Relaxed structures: Zr2Ni

Hydrostatic pressure was applied to Zr2Ni. The atoms and the lattice relaxed at each pressure.

Zr2Ni (I4/mcm), relaxed in PW91 (SIESTA):
{"group": "I4/mcm", "cell": {"a": 6.491, "c": 5.228}, "sites": [["Ni", "4a", 0, 0, 0.25], ["Zr", "8h", 0.1632, 0.3368, 0.5]]}

Zr2Ni (I4/mcm), at 1.5 GPa, relaxed in PBEsol (VASP):
{"group": "I4/mcm", "cell": {"a": 6.402, "c": 5.122}, "sites": [["Ni", "4a", 0, 0, 0.25], ["Zr", "8h", 0.1629, 0.3371, 0.5]]}

Zr2Ni (I4/mcm), at 3 GPa, relaxed in PBEsol (VASP):
{"group": "I4/mcm", "cell": {"a": 6.381, "c": 5.1}, "sites": [["Ni", "4a", 0, 0, 0.25], ["Zr", "8h", 0.1626, 0.3374, 0.5]]}

Zr2Ni (I4/mcm), at 4.5 GPa, relaxed in PBEsol (VASP):
{"group": "I4/mcm", "cell": {"a": 6.361, "c": 5.078}, "sites": [["Ni", "4a", 0, 0, 0.25], ["Zr", "8h", 0.1624, 0.3376, 0.5]]}

Zr2Ni (I4/mcm), at 4.5 GPa, relaxed in PW91 (SIESTA):
{"group": "I4/mcm", "cell": {"a": 6.429, "c": 5.153}, "sites": [["Ni", "4a", 0, 0, 0.25], ["Zr", "8h", 0.1625, 0.3375, 0.5]]}
